Relaxed structures: Cd6Cu

In Cd6Cu, every Cu atom was replaced by Co, Ni, Zn or Au. Each began in the structure of Cd6Cu, and the atoms and the lattice relaxed within its symmetry.

Cd6Cu (R-3), relaxed in PBEsol (our DFT code):
{"group": "R-3", "cell": {"a": 7.627, "c": 8.117}, "sites": [["Cd", "18f", 0.052, 0.2423, 0.6809], ["Cu", "3a", 0, 0, 0]]}

Cd6Cu (R-3), relaxed in HSE06 (our DFT code):
{"group": "R-3", "cell": {"a": 7.809, "c": 8.22}, "sites": [["Cd", "18f", 0.0513, 0.2418, 0.6807], ["Cu", "3a", 0, 0, 0]]}

Cd6Cu (R-3), relaxed in HSE12s (our DFT code):
{"group": "R-3", "cell": {"a": 7.85, "c": 8.203}, "sites": [["Cd", "18f", 0.0517, 0.2418, 0.6794], ["Cu", "3a", 0, 0, 0]]}

Cd6Cu (R-3), relaxed in LDA (SIESTA) (doubtful: it relaxed to a cell whose proportions differ from the given one's by over 8%):
{"group": "R-3", "cell": {"a": 7.691, "c": 7.539}, "sites": [["Cd", "18f", 0.0532, 0.2409, 0.6749], ["Cu", "3a", 0, 0, 0]]}

Cd6Co (R-3), spin-polarized, relaxed in HSE06 (our DFT code) (doubtful):
{"group": "R-3", "cell": {"a": 8.07, "c": 7.629}, "sites": [["Cd", "18f", 0.0512, 0.2394, 0.6744], ["Co", "3a", 0, 0, 0]]}

Cd6Co (R-3), spin-polarized, relaxed in HSE12s (our DFT code) (doubtful):
{"group": "R-3", "cell": {"a": 8.112, "c": 7.642}, "sites": [["Cd", "18f", 0.051, 0.2392, 0.6741], ["Co", "3a", 0, 0, 0]]}

Cd6Co (R-3), spin-polarized, relaxed in LDA (SIESTA):
{"group": "R-3", "cell": {"a": 7.766, "c": 7.173}, "sites": [["Cd", "18f", 0.053, 0.2394, 0.6773], ["Co", "3a", 0, 0, 0]]}

Cd6Ni (R-3), relaxed in r2SCAN (our DFT code):
{"group": "R-3", "cell": {"a": 7.909, "c": 7.387}, "sites": [["Cd", "18f", 0.0536, 0.2396, 0.6775], ["Ni", "3a", 0, 0, 0]]}

Cd6Ni (R-3), relaxed in HSE06 (our DFT code):
{"group": "R-3", "cell": {"a": 8.019, "c": 7.312}, "sites": [["Cd", "18f", 0.0518, 0.2385, 0.6777], ["Ni", "3a", 0, 0, 0]]}

Cd6Ni (R-3), relaxed in HSE12s (our DFT code):
{"group": "R-3", "cell": {"a": 8.036, "c": 7.321}, "sites": [["Cd", "18f", 0.0516, 0.2382, 0.678], ["Ni", "3a", 0, 0, 0]]}

Cd6Ni (R-3), relaxed in LDA (SIESTA):
{"group": "R-3", "cell": {"a": 7.754, "c": 7.2}, "sites": [["Cd", "18f", 0.0533, 0.2395, 0.676], ["Ni", "3a", 0, 0, 0]]}

Cd6Zn (R-3), relaxed in r2SCAN (our DFT code):
{"group": "R-3", "cell": {"a": 7.656, "c": 8.895}, "sites": [["Cd", "18f", 0.0512, 0.2424, 0.6764], ["Zn", "3a", 0, 0, 0]]}

Cd6Zn (R-3), relaxed in HSE06 (our DFT code):
{"group": "R-3", "cell": {"a": 7.731, "c": 8.928}, "sites": [["Cd", "18f", 0.0507, 0.2419, 0.6749], ["Zn", "3a", 0, 0, 0]]}

Cd6Zn (R-3), relaxed in HSE12s (our DFT code):
{"group": "R-3", "cell": {"a": 7.907, "c": 8.427}, "sites": [["Cd", "18f", 0.0509, 0.2409, 0.6728], ["Zn", "3a", 0, 0, 0]]}

Cd6Zn (R-3), relaxed in LDA (SIESTA) (doubtful: it relaxed to a cell whose proportions differ from the given one's by over 8%):
{"group": "R-3", "cell": {"a": 7.918, "c": 7.373}, "sites": [["Cd", "18f", 0.0509, 0.2388, 0.6718], ["Zn", "3a", 0, 0, 0]]}

Cd6Au (R-3), relaxed in r2SCAN (our DFT code):
{"group": "R-3", "cell": {"a": 7.713, "c": 8.738}, "sites": [["Au", "3a", 0, 0, 0], ["Cd", "18f", 0.0491, 0.2399, 0.6794]]}

Cd6Au (R-3), relaxed in HSE06 (our DFT code):
{"group": "R-3", "cell": {"a": 7.904, "c": 8.243}, "sites": [["Au", "3a", 0, 0, 0], ["Cd", "18f", 0.0504, 0.24, 0.6743]]}

Cd6Au (R-3), relaxed in HSE12s (our DFT code):
{"group": "R-3", "cell": {"a": 7.922, "c": 8.247}, "sites": [["Au", "3a", 0, 0, 0], ["Cd", "18f", 0.0505, 0.2401, 0.6744]]}

Cd6Au (R-3), relaxed in LDA (SIESTA) (doubtful: it relaxed to a cell whose proportions differ from the given one's by over 8%):
{"group": "R-3", "cell": {"a": 7.825, "c": 7.566}, "sites": [["Au", "3a", 0, 0, 0], ["Cd", "18f", 0.0493, 0.2388, 0.6693]]}

Cd6Au (R-3), held on the lattice of Cd6Cu, relaxed in PBEsol (our DFT code):
{"group": "R-3", "cell": {"a": 7.626, "c": 8.116}, "sites": [["Au", "3a", 0, 0, 0], ["Cd", "18f", 0.049, 0.2391, 0.6746]]}

Cd6Au (R-3), held on the lattice of Cd6Cu, relaxed in r2SCAN (our DFT code):
{"group": "R-3", "cell": {"a": 7.623, "c": 8.594}, "sites": [["Au", "3a", 0, 0, 0], ["Cd", "18f", 0.0489, 0.2395, 0.6781]]}

Cd6Au (R-3), held on the lattice of Cd6Cu, relaxed in HSE06 (our DFT code):
{"group": "R-3", "cell": {"a": 7.81, "c": 8.216}, "sites": [["Au", "3a", 0, 0, 0], ["Cd", "18f", 0.0502, 0.2399, 0.674]]}

Cd6Au (R-3), held on the lattice of Cd6Cu, relaxed in HSE12s (our DFT code):
{"group": "R-3", "cell": {"a": 7.85, "c": 8.201}, "sites": [["Au", "3a", 0, 0, 0], ["Cd", "18f", 0.0504, 0.24, 0.6738]]}

Cd6Au (R-3), held on the lattice of Cd6Cu, relaxed in LDA (SIESTA) (doubtful: it relaxed to a cell whose proportions differ from the given one's by over 8%):
{"group": "R-3", "cell": {"a": 7.687, "c": 7.547}, "sites": [["Au", "3a", 0, 0, 0], ["Cd", "18f", 0.0488, 0.2387, 0.6696]]}
